Relaxed structures: NbWMoSi6

One point defect at a time was put into NbWMoSi6: Si vacancy (next to 4 Mo, 5 Si and 1 W); Nb vacancy; Mo-on-W antisite. The perfect cell has 36 atoms. Its lattice was held, and the atoms relaxed.

A neutral Si vacancy (next to 4 Mo, 5 Si and 1 W) in NbWMoSi6 (I4mm), 36-atom cell, relaxed in PBE (VASP):
35
Lattice="0 -6.4778 0 6.4778 0 0 -1.6194 -1.6194 12.0069" pbc="T T T"
Si 4.858 -1.62 1.143
Si 1.62 -4.857 1.287
Si 4.857 -4.857 1.275
Si 1.621 -1.621 1.275
Si -0.009 -6.487 2.595
Si 3.249 -6.487 2.595
Si -0.01 -3.229 2.595
Si 3.249 -3.229 2.597
Nb 1.618 -4.86 4.005
Nb 4.86 -4.86 4.01
Nb 1.618 -1.618 4.01
Nb 4.86 -1.618 3.992
Si -0.002 -6.48 5.386
Si 3.24 -6.48 5.383
Si -0.002 -3.237 5.383
Si 3.24 -3.238 5.4
Si 1.61 -4.868 6.723
Si 4.868 -4.868 6.722
Si 1.61 -1.61 6.722
Si 4.867 -1.61 6.719
W 3.239 -6.478 8.023
W -0.001 -3.239 8.023
W 3.239 -3.239 7.979
W -0.001 -6.478 8.056
Si 1.671 -4.807 9.386
Si 4.806 -4.806 9.387
Si 1.671 -1.672 9.387
Si 4.807 -1.671 9.387
Si 0 -6.477 10.654
Si 3.239 -6.477 10.693
Si 0 -3.239 10.693
Mo -1.584 -8.062 11.994
Mo 1.584 -8.062 11.992
Mo -1.584 -4.894 11.992
Mo 1.584 -4.894 11.991

A neutral Nb vacancy in NbWMoSi6 (I4mm), 36-atom cell, relaxed in PBE (VASP):
35
Lattice="0 -6.4778 0 6.4778 0 0 -1.6194 -1.6194 12.0069" pbc="T T T"
Si 4.86 -4.857 1.247
Si 1.619 -4.857 1.3
Si 1.619 -1.62 1.316
Si 4.86 -1.619 1.3
Si -0.049 -6.427 2.64
Si 3.287 -6.429 2.638
Si -0.053 -3.292 2.641
Si 3.29 -3.288 2.64
Nb 1.621 -4.858 4.003
Nb 1.619 -1.62 4.004
Nb 4.859 -1.618 4.003
Si -0.046 -6.43 5.363
Si 3.287 -6.43 5.365
Si -0.048 -3.287 5.361
Si 3.287 -3.285 5.363
Si 1.62 -4.859 6.7
Si 4.856 -4.86 6.741
Si 1.619 -1.62 6.681
Si 4.857 -1.619 6.7
W -0.006 -6.473 8.037
W 3.243 -6.474 8.043
W -0.006 -3.245 8.031
W 3.244 -3.245 8.037
Si 1.615 -4.854 9.343
Si 4.862 -4.855 9.345
Si 1.615 -1.624 9.331
Si 4.862 -1.624 9.343
Si 0.004 -6.481 10.682
Si 3.236 -6.481 10.677
Si 0.004 -3.235 10.693
Si 3.235 -3.235 10.682
Mo 1.625 -8.092 11.977
Mo 4.854 -8.092 11.973
Mo 1.625 -4.862 11.973
Mo 4.854 -4.862 11.966

A neutral Mo-on-W antisite in NbWMoSi6 (I4mm), 36-atom cell, relaxed in PBE (VASP):
36
Lattice="0 -6.4778 0 6.4778 0 0 -1.6194 -1.6194 12.0069" pbc="T T T"
Si 1.619 -4.859 1.282
Si 4.858 -4.859 1.283
Si 1.619 -1.619 1.283
Si 4.858 -1.62 1.282
Si 0 -6.478 2.624
Si 3.239 -6.478 2.623
Si 0 -3.239 2.623
Si 3.239 -3.239 2.624
Nb 1.62 -4.858 4.003
Nb 4.858 -4.858 4.003
Nb 1.62 -1.62 4.003
Nb 4.858 -1.62 4.003
Si 0 -6.478 5.381
Si 3.239 -6.478 5.377
Si 0 -3.239 5.377
Si 3.239 -3.239 5.378
Si 1.622 -4.856 6.716
Si 4.856 -4.856 6.716
Si 1.622 -1.622 6.716
Si 4.856 -1.622 6.716
W 0 -6.478 8.041
W 3.239 -6.478 8.042
W 0 -3.239 8.042
Mo 3.239 -3.239 8.043
Si 1.622 -4.855 9.34
Si 4.855 -4.855 9.339
Si 1.622 -1.623 9.339
Si 4.855 -1.623 9.34
Si 0 -6.478 10.68
Si 3.239 -6.478 10.682
Si 0 -3.239 10.682
Si 3.239 -3.239 10.681
Mo 1.62 -4.858 11.968
Mo 4.858 -4.858 11.968
Mo 1.62 -1.62 11.968
Mo 4.858 -1.62 11.968
